Relaxed structures: Te

The amount of Be in Te was varied, by putting it in place of one Te atom in cells of 27, 18 and 9 atoms. In each cell the atoms and the lattice relaxed.

Te (P3121), relaxed in LDA+SOC (VASP) (doubtful: it relaxed to a cell whose proportions differ from the given one's by over 8%):
{"group": "P3_121", "cell": {"a": 4.277, "c": 5.966}, "sites": [["Te", "3a", 0, 0.2888, "2/3"]]}

Te (P3121), relaxed in MS0 (VASP):
{"group": "P3_121", "cell": {"a": 4.403, "c": 5.914}, "sites": [["Te", "3a", 0, 0.276, "2/3"]]}

Te (P3121), relaxed in HSE06 (VASP):
{"group": "P3_121", "cell": {"a": 4.623, "c": 5.815}, "sites": [["Te", "3a", 0, 0.2522, "2/3"]]}

Be substituting for Te in Te (P3121), 3.7% Be, relaxed in r2SCAN (VASP) (doubtful: the k-mesh, or the interpolation on it, may be too coarse):
27
Lattice="0 7.7006 5.1515 -6.9912 4.0136 -5.3688 -6.9912 -4.0136 5.3688" pbc="T T T"
Be -6.117 3.977 -3.603
Te -5.326 1.989 -2.198
Te -7.614 5.143 -1.993
Te -7.679 2.733 -0.063
Te -2.99 2.748 -0.125
Te -5.367 6.588 -0.127
Te -7.614 10.512 -0.062
Te -12.317 1.952 0.36
Te -7.849 7.9 1.591
Te -3.245 7.895 1.606
Te -10.236 3.746 1.707
Te -0.858 3.741 1.722
Te -5.594 3.971 1.663
Te -7.631 -0.036 1.765
Te -3.215 -0.036 1.765
Te -12.358 5.054 3.441
Te -7.758 5.164 3.389
Te -9.981 8.893 3.439
Te -5.343 1.133 3.527
Te -3.262 5.017 3.507
Te -9.89 1.145 3.556
Te -9.89 6.483 5.127
Te -3.262 2.611 5.175
Te -5.343 6.495 5.156
Te -7.758 2.464 5.294
Te -5.594 3.657 7.019
Te -7.679 4.895 8.745

Be substituting for Te in Te (P3121), 3.7% Be, relaxed in PBEsol (Quantum ESPRESSO) (doubtful: the k-mesh, or the interpolation on it, may be too coarse):
27
Lattice="0 7.4849 4.9439 -6.9624 3.9531 -5.2301 -6.9624 -3.9531 5.2301" pbc="T T T"
Be -6.064 3.906 -3.519
Te -5.375 1.906 -2.109
Te -7.636 5.058 -1.936
Te -5.371 6.365 -0.167
Te -7.636 10.239 -0.157
Te -7.673 2.591 -0.073
Te -3.067 2.604 -0.111
Te -12.337 1.953 0.302
Te -7.757 7.665 1.501
Te -10.059 3.696 1.646
Te -0.795 3.68 1.636
Te -5.45 3.824 1.605
Te -7.648 -0.047 1.712
Te -3.133 -0.047 1.712
Te -10.029 8.74 3.248
Te -12.333 4.979 3.304
Te -7.732 5.021 3.271
Te -3.145 4.954 3.269
Te -9.974 1.145 3.391
Te -5.368 1.099 3.444
Te -5.368 6.293 4.923
Te -9.974 6.247 4.976
Te -7.732 2.37 5.096
Te -3.145 2.437 5.098
Te -10.059 3.695 6.721
Te -5.45 3.567 6.762
Te -7.673 4.8 8.44

Be substituting for Te in Te (P3121), 3.7% Be, relaxed in MS0 (VASP) (doubtful: the k-mesh, or the interpolation on it, may be too coarse):
27
Lattice="0 7.5014 4.9782 -6.9499 3.9776 -5.2896 -6.9499 -3.9776 5.2896" pbc="T T T"
Be -6.108 3.927 -3.561
Te -5.349 1.966 -2.164
Te -7.637 5.089 -1.969
Te -5.36 6.42 -0.2
Te -7.637 10.267 -0.175
Te -7.652 2.621 -0.093
Te -3.033 2.642 -0.144
Te -12.299 1.911 0.331
Te -7.763 7.712 1.488
Te -5.469 3.873 1.568
Te -7.594 -0.05 1.729
Te -3.134 -0.05 1.729
Te -10.061 3.688 1.657
Te -0.813 3.666 1.658
Te -3.191 4.943 3.313
Te -12.31 4.958 3.345
Te -7.703 5.04 3.269
Te -9.983 8.736 3.29
Te -5.349 1.107 3.459
Te -9.889 1.155 3.454
Te -9.889 6.245 4.981
Te -5.349 6.294 4.976
Te -3.191 2.457 5.122
Te -7.703 2.361 5.166
Te -10.061 3.713 6.778
Te -5.469 3.528 6.868
Te -7.652 4.78 8.529

Be substituting for Te in Te (P3121), 5.56% Be, relaxed in r2SCAN (VASP):
18
Lattice="0 7.6425 0.1505 -6.873 -3.8212 -0.0752 0 0.2134 11.4604" pbc="T T T"
Te -2.788 2.707 0.083
Te -0.324 6.66 0.293
Te -5.172 -1.673 0.491
Te -3.414 0.036 1.91
Be -5.844 3.857 1.985
Te -0.941 3.857 1.985
Te -5.172 1.744 3.329
Te -0.324 1.054 3.677
Te -2.788 5.007 3.888
Te -5.308 -1.176 5.803
Te -2.945 2.826 5.772
Te -0.648 6.64 5.784
Te -3.587 0.142 7.64
Te -5.633 3.963 7.715
Te -1.195 3.963 7.715
Te -5.308 1.46 9.477
Te -0.648 1.287 9.647
Te -2.945 5.101 9.659

Be substituting for Te in Te (P3121), 5.56% Be, relaxed in PBEsol (Quantum ESPRESSO):
18
Lattice="0 7.6316 0.1648 -6.5807 -3.8158 -0.0824 0 0.246 10.8822" pbc="T T T"
Te -2.877 2.633 0.086
Te -4.971 -1.679 0.325
Te -0.444 6.553 0.357
Te -3.025 0.041 1.814
Be -5.485 3.857 1.896
Te -0.793 3.857 1.896
Te -4.971 1.761 3.302
Te -0.444 1.161 3.436
Te -2.877 5.08 3.706
Te -5.078 -1.166 5.398
Te -2.91 2.74 5.439
Te -0.709 6.541 5.533
Te -3.16 0.164 7.255
Te -5.271 3.98 7.337
Te -0.935 3.98 7.337
Te -0.709 1.418 9.141
Te -5.078 1.494 9.111
Te -2.91 5.22 9.235

Be substituting for Te in Te (P3121), 5.56% Be, relaxed in MS0 (VASP):
18
Lattice="0 7.5202 0.1576 -6.6661 -3.7601 -0.0788 0 0.2253 11.2285" pbc="T T T"
Te -2.773 2.614 0.075
Te -0.404 6.488 0.336
Te -4.972 -1.646 0.404
Te -3.087 0.038 1.871
Be -5.639 3.798 1.95
Te -0.806 3.798 1.95
Te -4.972 1.721 3.339
Te -0.404 1.108 3.564
Te -2.773 4.981 3.826
Te -5.164 -1.173 5.614
Te -2.942 2.714 5.639
Te -0.687 6.453 5.688
Te -3.384 0.15 7.486
Te -5.43 3.91 7.565
Te -1.1 3.91 7.565
Te -0.687 1.367 9.441
Te -5.164 1.474 9.357
Te -2.942 5.107 9.49

Be substituting for Te in Te (P3121), 5.56% Be, relaxed in HSE06 (VASP):
18
Lattice="0 7.6085 0.1393 -6.8769 -3.8043 -0.0697 0 0.1982 11.3333" pbc="T T T"
Te -2.804 2.711 0.088
Te -0.291 6.643 0.274
Te -5.175 -1.641 0.491
Te -3.436 0.033 1.889
Be -5.803 3.837 1.959
Te -1.011 3.837 1.959
Te -5.175 1.707 3.286
Te -0.291 1.031 3.643
Te -2.804 4.963 3.829
Te -2.958 2.817 5.702
Te -0.597 6.634 5.716
Te -5.315 -1.173 5.761
Te -3.61 0.132 7.556
Te -5.628 3.936 7.625
Te -1.248 3.936 7.625
Te -5.315 1.437 9.35
Te -0.597 1.239 9.535
Te -2.958 5.056 9.548

Be substituting for Te in Te (P3121), 11.1% Be, relaxed in r2SCAN (VASP) (doubtful):
9
Lattice="-1.8561 -3.4618 5.8994 5.1265 -0.659 6.0026 -2.7148 3.6182 5.6883" pbc="T T T"
Be 0.753 0.084 2.072
Te -0.414 1.309 3.899
Te -0.061 -1.949 6.335
Te 1.905 -0.817 7.812
Te -2.969 0.13 8.062
Te -0.685 1.891 8.714
Te 2.122 -2.982 9.918
Te -0.019 -1.618 11.322
Te 1.59 1.942 12.227

Be substituting for Te in Te (P3121), 11.1% Be, relaxed in PBEsol (Quantum ESPRESSO):
9
Lattice="-1.8469 -3.6027 5.5156 5.0164 -0.7241 5.5631 -2.5471 3.322 5.1065" pbc="T T T"
Be 0.744 0.039 1.781
Te -0.529 1.062 3.645
Te -0.206 -1.959 5.736
Te 1.923 -0.865 7.254
Te -2.834 -0.214 7.289
Te -0.448 1.685 7.94
Te 2.212 -3.164 9.242
Te -0.096 -1.976 10.867
Te 1.724 1.373 10.987

Be substituting for Te in Te (P3121), 11.1% Be, relaxed in LDA+SOC (VASP):
9
Lattice="-1.8215 -3.5921 5.4855 5.0471 -0.7474 5.5493 -2.5421 3.2957 5.0584" pbc="T T T"
Be 0.758 0.028 1.771
Te -0.509 1.047 3.607
Te -0.14 -1.986 5.713
Te 1.947 -0.887 7.241
Te -2.82 -0.225 7.222
Te -0.437 1.655 7.874
Te 2.239 -3.174 9.224
Te -0.077 -1.972 10.802
Te 1.773 1.34 10.919

Be substituting for Te in Te (P3121), 11.1% Be, relaxed in MS0 (VASP):
9
Lattice="-1.8773 -3.4948 5.7671 4.976 -0.6838 5.7914 -2.699 3.5608 5.5215" pbc="T T T"
Be 0.713 0.104 1.985
Te -0.469 1.262 3.804
Te -0.212 -1.93 6.099
Te 1.805 -0.791 7.551
Te -3.017 0.083 7.799
Te -0.645 1.887 8.43
Te 2.067 -3.069 9.625
Te -0.105 -1.795 11.207
Te 1.462 1.778 11.819

Be substituting for Te in Te (P3121), 11.1% Be, relaxed in HSE06 (VASP):
9
Lattice="-1.8671 -3.3649 5.9896 5.1099 -0.6049 6.1007 -2.7452 3.6539 5.8511" pbc="T T T"
Be 0.744 0.064 2.122
Te -0.394 1.301 3.958
Te -0.058 -1.891 6.497
Te 1.909 -0.766 7.984
Te -2.973 0.181 8.321
Te -0.797 1.86 8.909
Te 2.084 -2.762 10.104
Te -0.015 -1.395 11.368
Te 1.489 2.144 12.502
